Relaxed structures: Ga6P4SbAs

One point defect at a time was put into Ga6P4SbAs: As-on-P antisite (site 2 of 2); P-on-Ga antisite (next to 4 P); As-on-Ga antisite (next to 4 P). The perfect cell has 48 atoms. Its lattice was held, and the atoms relaxed.

Ga6P4SbAs (C222), relaxed in HSE06:
{"group": "C222", "cell": {"a": 5.611, "b": 16.842, "c": 5.611}, "sites": [["As", "2c", 0, 0.5, 0.5], ["Ga", "4k", 0.25, 0.25, 0.7555], ["Ga", "8l", 0.241, 0.4088, 0.2608], ["P", "4g", 0, 0.3304, 0], ["P", "4h", 0, 0.1715, 0.5], ["Sb", "2a", 0, 0, 0]]}

A neutral As-on-P antisite (site 2 of 2) in Ga6P4SbAs (C222), 48-atom cell, relaxed in HSE06:
48
Lattice="1.9835 -5.9512 8.421 5.9512 -1.9835 -8.421 5.9516 5.9516 8.421" pbc="T T T"
As 3.971 -1.976 -4.2
Ga 5.872 -1.973 -2.673
Ga 9.834 1.996 -2.666
P 5.952 -3.967 -1.357
P 1.984 -0.002 -1.354
P 9.927 -0.01 -1.365
P 5.949 -0.001 -1.328
Ga 3.991 -3.977 -0.003
Ga 7.91 -3.961 0.001
Ga 7.96 -0.072 -0.031
Ga 0.024 -0.026 0.003
Ga 3.947 0.026 -0.002
P 7.925 -5.96 1.324
P 3.978 -1.976 1.318
As 7.934 1.986 1.327
P 7.939 -2.004 1.351
Ga 5.952 -6.03 2.675
Ga 2.009 -2.06 2.672
Ga 9.928 -2.063 2.673
Ga 5.952 -1.908 2.669
Ga 5.896 1.904 2.709
Ga 9.971 2.065 2.71
As 1.99 -3.964 4.206
Sb 5.953 -3.968 4.21
As 9.919 -3.967 4.211
Sb 1.983 -0.001 4.211
As 5.942 -0.011 4.213
Sb 9.927 -0.009 4.22
Ga 3.891 -3.964 5.746
Ga 8.016 -3.97 5.746
Ga 4.046 -0.021 5.748
Ga 7.85 0.017 5.738
Ga 11.993 -0.007 5.746
Ga 8.012 3.959 5.748
P 3.963 -1.992 7.102
P 7.926 -1.971 7.056
P 11.909 -1.975 7.098
P 7.935 1.986 7.099
Ga 5.971 -2.002 8.42
Ga 9.894 -1.907 8.39
Ga 5.93 2.003 8.421
P 5.951 0 9.742
P 5.927 -3.964 9.773
P 9.915 0.022 9.775
P 5.975 3.964 9.775
Ga 3.945 -3.889 11.097
Ga 7.925 0.082 11.094
Sb 7.926 -1.973 12.642

A neutral As-on-P antisite (site 2 of 2) in Ga6P4SbAs (C222), 48-atom cell, relaxed in PBEsol:
48
Lattice="1.9744 -5.9243 8.3764 5.9243 -1.9744 -8.3764 5.9248 5.9248 8.3764" pbc="T T T"
As 3.953 -1.966 -4.177
Ga 5.844 -1.963 -2.655
Ga 9.788 1.988 -2.648
P 5.925 -3.949 -1.351
P 9.883 -0.01 -1.359
P 1.975 -0.002 -1.348
P 5.923 -0.001 -1.318
Ga 3.975 -3.959 -0.003
Ga 7.872 -3.943 0.001
Ga 7.926 -0.074 -0.031
Ga 0.026 -0.028 0.003
Ga 3.928 0.028 -0.002
P 7.888 -5.934 1.314
P 3.962 -1.966 1.307
P 7.904 -1.997 1.344
As 7.899 1.977 1.317
Ga 5.925 -6.005 2.657
Ga 2.002 -2.052 2.654
Ga 9.884 -2.056 2.655
Ga 5.925 -1.898 2.651
Ga 5.868 1.894 2.693
Ga 9.928 2.058 2.694
As 1.981 -3.945 4.183
Sb 5.926 -3.95 4.188
As 9.874 -3.949 4.188
Sb 1.974 0 4.189
As 5.914 -0.012 4.191
Sb 9.881 -0.01 4.199
Ga 7.982 -3.953 5.719
Ga 3.871 -3.946 5.719
Ga 4.029 -0.024 5.721
Ga 7.812 0.019 5.711
Ga 11.941 -0.008 5.718
Ga 7.977 3.939 5.721
P 7.889 -1.962 7.017
P 3.945 -1.984 7.069
P 11.856 -1.966 7.065
P 7.899 1.977 7.065
Ga 9.847 -1.894 8.344
Ga 5.945 -1.995 8.375
Ga 5.901 1.995 8.377
P 5.899 -3.945 9.721
P 5.924 0 9.687
P 9.87 0.023 9.724
P 5.949 3.945 9.724
Ga 3.926 -3.87 11.035
Ga 7.888 0.084 11.032
Sb 7.89 -1.963 12.575

A neutral As-on-P antisite (site 2 of 2) in Ga6P4SbAs (C222), 48-atom cell, relaxed in r2SCAN:
48
Lattice="1.9793 -5.939 8.4 5.939 -1.9793 -8.4 5.9395 5.9395 8.4" pbc="T T T"
As 3.963 -1.972 -4.19
Ga 5.858 -1.969 -2.666
Ga 9.813 1.992 -2.659
P 5.94 -3.959 -1.353
P 1.98 -0.002 -1.351
P 9.906 -0.01 -1.361
P 5.937 -0.001 -1.324
Ga 3.983 -3.969 -0.003
Ga 7.893 -3.952 0.001
Ga 7.944 -0.071 -0.03
Ga 0.025 -0.026 0.003
Ga 3.938 0.026 -0.002
P 7.909 -5.948 1.32
P 3.97 -1.972 1.314
P 7.923 -2 1.348
As 7.918 1.982 1.322
Ga 5.94 -6.019 2.668
Ga 2.004 -2.057 2.665
Ga 9.907 -2.06 2.666
Ga 5.939 -1.903 2.662
Ga 5.884 1.899 2.702
Ga 9.95 2.062 2.703
As 1.986 -3.956 4.196
Sb 5.941 -3.959 4.2
As 9.898 -3.958 4.2
Sb 1.979 -0.001 4.201
As 5.929 -0.011 4.203
Sb 9.906 -0.008 4.21
Ga 3.881 -3.956 5.732
Ga 8.001 -3.962 5.732
Ga 4.038 -0.021 5.734
Ga 7.833 0.017 5.725
Ga 11.969 -0.007 5.731
Ga 7.996 3.95 5.734
P 7.91 -1.967 7.038
P 3.955 -1.988 7.085
P 11.885 -1.971 7.082
P 7.919 1.982 7.082
Ga 5.959 -1.999 8.399
Ga 9.873 -1.902 8.369
Ga 5.917 2 8.4
P 5.916 -3.956 9.748
P 5.939 0 9.718
P 9.895 0.022 9.75
P 5.962 3.956 9.751
Ga 3.938 -3.88 11.069
Ga 7.909 0.083 11.066
Sb 7.91 -1.969 12.61

A neutral P-on-Ga antisite (next to 4 P) in Ga6P4SbAs (C222), 48-atom cell, relaxed in HSE06:
{"group": "C2", "cell": {"a": 17.752, "b": 11.221, "c": 11.906, "beta": 116.59}, "sites": [["As", "2b", 0, 0.1255, 0.5], ["As", "2b", 0, 0.6255, 0.5], ["As", "4c", 0.2495, 0.1251, 0.9997], ["Ga", "2a", 0, 0.4964, 0], ["Ga", "4c", 0.007, 0.5045, 0.3342], ["Ga", "4c", 0.0088, 0.0057, 0.3361], ["Ga", "4c", 0.1206, 0.7433, 0.9236], ["Ga", "4c", 0.121, 0.2451, 0.9244], ["Ga", "4c", 0.1246, 0.75, 0.252], ["Ga", "4c", 0.1253, 0.2554, 0.2525], ["Ga", "4c", 0.1289, 0.2444, 0.5753], ["Ga", "4c", 0.1289, 0.7445, 0.5755], ["Ga", "4c", 0.2389, 0.0063, 0.1649], ["Ga", "4c", 0.2417, 0.5052, 0.1659], ["Ga", "4c", 0.2498, 0.9977, 0.4988], ["P", "2a", 0, 0.9968, 0], ["P", "4c", 0.0034, 0.6231, 0.1647], ["P", "4c", 0.0049, 0.1293, 0.1726], ["P", "4c", 0.1207, 0.8712, 0.0849], ["P", "4c", 0.1227, 0.3747, 0.085], ["P", "4c", 0.1273, 0.3766, 0.4171], ["P", "4c", 0.1274, 0.8746, 0.4156], ["P", "4c", 0.2455, 0.1263, 0.3352], ["P", "4c", 0.2466, 0.624, 0.3363], ["Sb", "4c", 0.1246, 0.8755, 0.75], ["Sb", "4c", 0.1274, 0.3755, 0.7513]]}

A neutral P-on-Ga antisite (next to 4 P) in Ga6P4SbAs (C222), 48-atom cell, relaxed in PBEsol:
{"group": "C2", "cell": {"a": 17.66, "b": 11.171, "c": 11.848, "beta": 116.55}, "sites": [["As", "2b", 0, 0.125, 0.5], ["As", "2b", 0, 0.6253, 0.5], ["As", "4c", 0.2499, 0.1256, 0.9999], ["Ga", "2a", 0, 0.4964, 0], ["Ga", "4c", 0.0069, 0.5047, 0.3337], ["Ga", "4c", 0.0093, 0.0054, 0.3356], ["Ga", "4c", 0.1201, 0.7439, 0.9239], ["Ga", "4c", 0.1212, 0.2447, 0.9256], ["Ga", "4c", 0.1248, 0.7501, 0.2519], ["Ga", "4c", 0.1258, 0.2555, 0.2523], ["Ga", "4c", 0.1288, 0.2439, 0.5749], ["Ga", "4c", 0.1289, 0.7443, 0.5752], ["Ga", "4c", 0.2392, 0.0067, 0.1648], ["Ga", "4c", 0.2417, 0.5057, 0.1661], ["Ga", "4c", 0.25, 0.4972, 0.501], ["P", "2a", 0, 0.9984, 0], ["P", "4c", 0.0037, 0.6234, 0.1645], ["P", "4c", 0.0051, 0.1285, 0.1703], ["P", "4c", 0.1208, 0.8723, 0.0852], ["P", "4c", 0.1229, 0.375, 0.0852], ["P", "4c", 0.1269, 0.3761, 0.4166], ["P", "4c", 0.1276, 0.8741, 0.4156], ["P", "4c", 0.2457, 0.1261, 0.3355], ["P", "4c", 0.2466, 0.624, 0.3366], ["Sb", "4c", 0.1246, 0.8756, 0.75], ["Sb", "4c", 0.1274, 0.3748, 0.7516]]}

A neutral P-on-Ga antisite (next to 4 P) in Ga6P4SbAs (C222), 48-atom cell, relaxed in r2SCAN:
{"group": "C2", "cell": {"a": 17.709, "b": 11.198, "c": 11.879, "beta": 116.57}, "sites": [["As", "2b", 0, 0.1252, 0.5], ["As", "2b", 0, 0.6254, 0.5], ["As", "4c", 0.2496, 0.1251, 0.9998], ["Ga", "2a", 0, 0.4965, 0], ["Ga", "4c", 0.0071, 0.5047, 0.3342], ["Ga", "4c", 0.009, 0.0056, 0.3359], ["Ga", "4c", 0.1206, 0.7433, 0.9238], ["Ga", "4c", 0.1213, 0.2451, 0.925], ["Ga", "4c", 0.1248, 0.7499, 0.2521], ["Ga", "4c", 0.1257, 0.2556, 0.2525], ["Ga", "4c", 0.1288, 0.2442, 0.575], ["Ga", "4c", 0.1288, 0.7445, 0.5753], ["Ga", "4c", 0.2394, 0.0065, 0.1651], ["Ga", "4c", 0.2418, 0.5053, 0.166], ["Ga", "4c", 0.2498, 0.9974, 0.4987], ["P", "2a", 0, 0.9972, 0], ["P", "4c", 0.0036, 0.6233, 0.1646], ["P", "4c", 0.0049, 0.1298, 0.1723], ["P", "4c", 0.1217, 0.8711, 0.0856], ["P", "4c", 0.1228, 0.3749, 0.0851], ["P", "4c", 0.1273, 0.3764, 0.4169], ["P", "4c", 0.1274, 0.8743, 0.4154], ["P", "4c", 0.2456, 0.1263, 0.3353], ["P", "4c", 0.2468, 0.6239, 0.3366], ["Sb", "4c", 0.1246, 0.8755, 0.7501], ["Sb", "4c", 0.1272, 0.3754, 0.7512]]}

A neutral As-on-Ga antisite (next to 4 P) in Ga6P4SbAs (C222), 48-atom cell, relaxed in HSE06:
{"group": "C2", "cell": {"a": 17.752, "b": 11.221, "c": 11.906, "beta": 116.59}, "sites": [["As", "2a", 0, 0.9975, 0], ["As", "2b", 0, 0.1251, 0.5], ["As", "2b", 0, 0.6255, 0.5], ["As", "4c", 0.2488, 0.1237, 0.0001], ["Ga", "2a", 0, 0.4971, 0], ["Ga", "4c", 0.0084, 0.0057, 0.3355], ["Ga", "4c", 0.0084, 0.5049, 0.3349], ["Ga", "4c", 0.122, 0.7417, 0.9242], ["Ga", "4c", 0.122, 0.2469, 0.9249], ["Ga", "4c", 0.1256, 0.7487, 0.253], ["Ga", "4c", 0.1263, 0.257, 0.2531], ["Ga", "4c", 0.1286, 0.7449, 0.5754], ["Ga", "4c", 0.1288, 0.2442, 0.5751], ["Ga", "4c", 0.2414, 0.0056, 0.1673], ["Ga", "4c", 0.2421, 0.5054, 0.1662], ["Ga", "4c", 0.2487, 0.9975, 0.4975], ["P", "4c", 0.0035, 0.6235, 0.1646], ["P", "4c", 0.0047, 0.1338, 0.1748], ["P", "4c", 0.1229, 0.3757, 0.0851], ["P", "4c", 0.1268, 0.8742, 0.4147], ["P", "4c", 0.1277, 0.8662, 0.0897], ["P", "4c", 0.1284, 0.3771, 0.4182], ["P", "4c", 0.2457, 0.1267, 0.3353], ["P", "4c", 0.2473, 0.623, 0.3375], ["Sb", "4c", 0.1248, 0.8751, 0.7506], ["Sb", "4c", 0.1254, 0.376, 0.7493]]}

A neutral As-on-Ga antisite (next to 4 P) in Ga6P4SbAs (C222), 48-atom cell, relaxed in PBEsol:
{"group": "C2", "cell": {"a": 17.66, "b": 11.171, "c": 11.848, "beta": 116.55}, "sites": [["As", "2a", 0, 0.9978, 0], ["As", "2b", 0, 0.125, 0.5], ["As", "2b", 0, 0.6255, 0.5], ["As", "4c", 0.249, 0.1241, 0.0001], ["Ga", "2a", 0, 0.4969, 0], ["Ga", "4c", 0.0084, 0.5049, 0.3347], ["Ga", "4c", 0.0088, 0.0055, 0.3355], ["Ga", "4c", 0.1215, 0.7418, 0.9242], ["Ga", "4c", 0.1221, 0.2467, 0.9254], ["Ga", "4c", 0.1256, 0.7487, 0.253], ["Ga", "4c", 0.1265, 0.2572, 0.2531], ["Ga", "4c", 0.1287, 0.7447, 0.5752], ["Ga", "4c", 0.1289, 0.2438, 0.5749], ["Ga", "4c", 0.2412, 0.0061, 0.1671], ["Ga", "4c", 0.2419, 0.5058, 0.1663], ["Ga", "4c", 0.2488, 0.9972, 0.4975], ["P", "4c", 0.0037, 0.6235, 0.1646], ["P", "4c", 0.0048, 0.1337, 0.1743], ["P", "4c", 0.1229, 0.3758, 0.0852], ["P", "4c", 0.1269, 0.874, 0.4148], ["P", "4c", 0.1277, 0.8665, 0.0897], ["P", "4c", 0.1282, 0.3768, 0.418], ["P", "4c", 0.2456, 0.1267, 0.3354], ["P", "4c", 0.2471, 0.623, 0.3377], ["Sb", "4c", 0.1248, 0.8752, 0.7506], ["Sb", "4c", 0.1257, 0.3758, 0.7495]]}

A neutral As-on-Ga antisite (next to 4 P) in Ga6P4SbAs (C222), 48-atom cell, relaxed in r2SCAN:
{"group": "C2", "cell": {"a": 17.709, "b": 11.198, "c": 11.879, "beta": 116.57}, "sites": [["As", "2a", 0, 0.9974, 0], ["As", "2b", 0, 0.125, 0.5], ["As", "2b", 0, 0.6256, 0.5], ["As", "4c", 0.2488, 0.1238, 0], ["Ga", "2a", 0, 0.497, 0], ["Ga", "4c", 0.0085, 0.505, 0.335], ["Ga", "4c", 0.0086, 0.0057, 0.3357], ["Ga", "4c", 0.1219, 0.7416, 0.9243], ["Ga", "4c", 0.1221, 0.2469, 0.925], ["Ga", "4c", 0.1257, 0.7486, 0.253], ["Ga", "4c", 0.1264, 0.2571, 0.2532], ["Ga", "4c", 0.1286, 0.7449, 0.5753], ["Ga", "4c", 0.1288, 0.2441, 0.575], ["Ga", "4c", 0.2414, 0.0059, 0.1672], ["Ga", "4c", 0.242, 0.5055, 0.1662], ["Ga", "4c", 0.2487, 0.9973, 0.4975], ["P", "4c", 0.0035, 0.6235, 0.1646], ["P", "4c", 0.0047, 0.1342, 0.1752], ["P", "4c", 0.1229, 0.3757, 0.0851], ["P", "4c", 0.1268, 0.8741, 0.4147], ["P", "4c", 0.1282, 0.866, 0.09], ["P", "4c", 0.1284, 0.3769, 0.4181], ["P", "4c", 0.2457, 0.1267, 0.3353], ["P", "4c", 0.2473, 0.6229, 0.3376], ["Sb", "4c", 0.1247, 0.8751, 0.7506], ["Sb", "4c", 0.1255, 0.376, 0.7493]]}
